Computed properties of Ca2NiZn2 (Immm)

Ca2NiZn2 was built from Ca2PdZn2 (Immm) by replacing Pd by Ni.

Structure relaxed by PBEsol in the program VASP. Relaxed separately: the machine-learned potential PET-OMat-S.

Computing times, on virtual CPUs of a shared Intel Xeon server
Method | k-points | One run
PBEsol (VASP) | 11×11×11 | not given
r2SCAN (VASP) | 11×11×11 | not given
PET-OMat-S | n/a | under 1 s on 1 CPU
PBEsol+DMFT (w2dynamics) | 8×8×8 | 8.5 min on 8 CPUs
One run is the wall time to compute the 5-atom cell from scratch, at fixed geometry with those k-points, plus any analysis of its bands, orbitals and charges, which differs between methods. DMFT's k-points and times are for primitive cells, which can have fewer atoms, and one run covers its bands and all the iterations of its loop.

The properties listed below are for a state with no moment on Ni. The density of states is a broadened average over interpolated bands, and can be 20% or more from the value at the Fermi level itself.

The crystal is orthorhombic (Immm). Its primitive cell in fractional coordinates:
a, b, c = 5.728, 5.728, 5.728 Å; α, β, γ = 136.41°, 126.08°, 71.75°
Ca 0.3103 0.3103 0
Ca 0.6897 0.6897 0
Zn 0.2413 0 0.2413
Zn 0.7587 0 0.7587
Ni 0 0.5 0.5

Property | PBEsol | PET-OMat-S
Formation energy (eV/atom) | −0.213 | −0.243
Volume per atom (Å³) | 20.51 | 21.59
Bulk modulus (GPa) | n/a | 45
Density of states at E_F (states/eV per atom) | 0.67 | n/a

It has no band gap in PBEsol. Dynamical mean-field theory (PBEsol+DMFT in w2dynamics; U = 8.5 eV and J = 0.93 eV on Ni d) describes the paramagnet at 600 K. Such results depend on U and J. The paramagnet is a Fermi liquid. It has a mass enhancement of 1.1 and no large unscreened d moment.

At 0 K, PET-OMat-S finds no imaginary vibration in a supercell of 40 atoms.